Relaxed structures: YCuSe2

One point defect at a time was put into YCuSe2: Cu vacancy; Se vacancy (4-fold site); H interstitial. The perfect cell has 36 atoms. Its lattice was held, and the atoms relaxed.

YCuSe2 (P3m1), relaxed in r2SCAN (VASP):
{"group": "P3m1", "cell": {"a": 4.081, "c": 6.409}, "sites": [["Cu", "1c", "2/3", "1/3", 0.3848], ["Se", "1b", "1/3", "2/3", 0.273], ["Se", "1c", "2/3", "1/3", 0.7629], ["Y", "1a", 0, 0, 0.9997]]}

A neutral Cu vacancy in YCuSe2 (P3m1), 36-atom cell, relaxed in r2SCAN (VASP):
{"group": "R3m", "cell": {"a": 12.244, "c": 19.228}, "sites": [["Cu", "3a", 0, 0, 0.3516], ["Cu", "3a", 0, 0, 0.6851], ["Cu", "18c", 0.0029, 0.3343, 0.684], ["Se", "3a", 0, 0, 0.1429], ["Se", "3a", 0, 0, 0.4763], ["Se", "3a", 0, 0, 0.8105], ["Se", "9b", 0.2209, 0.4417, 0.6446], ["Se", "9b", 0.222, 0.4441, 0.3134], ["Se", "9b", 0.2222, 0.4444, 0.9811], ["Se", "18c", 0.0004, 0.3347, 0.4764], ["Y", "9b", 0.1092, 0.2185, 0.2205], ["Y", "9b", 0.1102, 0.5551, 0.2221], ["Y", "9b", 0.1107, 0.2213, 0.8905]]}

A neutral Cu vacancy in YCuSe2 (P3m1), 36-atom cell, relaxed in PBEsol (GPAW):
{"group": "R3m", "cell": {"a": 12.11, "c": 18.96}, "sites": [["Cu", "3a", 0, 0, 0.3503], ["Cu", "3a", 0, 0, 0.6831], ["Cu", "18c", 0.0031, 0.3348, 0.6824], ["Se", "3a", 0, 0, 0.1417], ["Se", "3a", 0, 0, 0.4764], ["Se", "3a", 0, 0, 0.8096], ["Se", "9b", 0.2212, 0.1106, 0.9796], ["Se", "9b", 0.2218, 0.4436, 0.3146], ["Se", "9b", 0.2222, 0.1111, 0.3153], ["Se", "18c", 0.0004, 0.3342, 0.4759], ["Y", "9b", 0.1092, 0.2183, 0.2213], ["Y", "9b", 0.1099, 0.5549, 0.2236], ["Y", "9b", 0.1109, 0.2218, 0.8907]]}

A neutral Se vacancy (4-fold site) in YCuSe2 (P3m1), 36-atom cell, relaxed in r2SCAN (VASP):
{"group": "R3m", "cell": {"a": 12.244, "c": 19.228}, "sites": [["Cu", "3a", 0, 0, 0.1283], ["Cu", "3a", 0, 0, 0.347], ["Cu", "3a", 0, 0, 0.6803], ["Cu", "18c", 0.0021, 0.3342, 0.6802], ["Se", "3a", 0, 0, 0.4731], ["Se", "3a", 0, 0, 0.8062], ["Se", "9b", 0.2219, 0.4438, 0.3096], ["Se", "9b", 0.2219, 0.111, 0.3102], ["Se", "9b", 0.222, 0.111, 0.9754], ["Se", "18c", 0.0039, 0.3372, 0.8064], ["Y", "9b", 0.1093, 0.5546, 0.2182], ["Y", "9b", 0.1103, 0.5551, 0.8885], ["Y", "9b", 0.1108, 0.2215, 0.8862]]}

A neutral Se vacancy (4-fold site) in YCuSe2 (P3m1), 36-atom cell, relaxed in PBEsol (GPAW):
{"group": "R3m", "cell": {"a": 12.11, "c": 18.96}, "sites": [["Cu", "3a", 0, 0, 0.1285], ["Cu", "3a", 0, 0, 0.346], ["Cu", "3a", 0, 0, 0.6788], ["Cu", "18c", 0.0028, 0.3347, 0.6784], ["Se", "3a", 0, 0, 0.4733], ["Se", "3a", 0, 0, 0.8058], ["Se", "9b", 0.2189, 0.1095, 0.9771], ["Se", "9b", 0.2218, 0.4436, 0.3106], ["Se", "9b", 0.222, 0.111, 0.3111], ["Se", "18c", 0.0001, 0.3299, 0.1391], ["Y", "9b", 0.1088, 0.5544, 0.2194], ["Y", "9b", 0.1102, 0.5551, 0.8889], ["Y", "9b", 0.1109, 0.2218, 0.8868]]}

A neutral H interstitial in YCuSe2 (P3m1), 36-atom cell, spin-polarized, relaxed in r2SCAN (VASP):
{"group": "R3m", "cell": {"a": 12.244, "c": 19.228}, "sites": [["Cu", "3a", 0, 0, 0.0142], ["Cu", "3a", 0, 0, 0.3485], ["Cu", "3a", 0, 0, 0.6846], ["Cu", "18c", 0.0015, 0.3387, 0.3545], ["H", "3a", 0, 0, 0.2649], ["Se", "3a", 0, 0, 0.1385], ["Se", "3a", 0, 0, 0.4753], ["Se", "3a", 0, 0, 0.8106], ["Se", "9b", 0.216, 0.4321, 0.986], ["Se", "9b", 0.2219, 0.4439, 0.3148], ["Se", "9b", 0.222, 0.444, 0.6474], ["Se", "18c", 0.0013, 0.3311, 0.1468], ["Y", "9b", 0.1066, 0.2133, 0.227], ["Y", "9b", 0.1109, 0.2219, 0.8899], ["Y", "9b", 0.111, 0.5555, 0.2235]]}

A neutral H interstitial in YCuSe2 (P3m1), 36-atom cell, spin-polarized, relaxed in PBEsol (GPAW):
{"group": "R3m", "cell": {"a": 12.11, "c": 18.96}, "sites": [["Cu", "3a", 0, 0, 0.0165], ["Cu", "3a", 0, 0, 0.346], ["Cu", "3a", 0, 0, 0.6815], ["Cu", "18c", 0.0015, 0.3379, 0.6864], ["H", "3a", 0, 0, 0.5945], ["Se", "3a", 0, 0, 0.1437], ["Se", "3a", 0, 0, 0.4715], ["Se", "3a", 0, 0, 0.809], ["Se", "9b", 0.217, 0.4341, 0.3203], ["Se", "9b", 0.2219, 0.4438, 0.6493], ["Se", "9b", 0.222, 0.444, 0.982], ["Se", "18c", 0.0014, 0.3313, 0.4797], ["Y", "9b", 0.1069, 0.2138, 0.561], ["Y", "9b", 0.1111, 0.2222, 0.8913], ["Y", "9b", 0.1111, 0.2222, 0.2241]]}
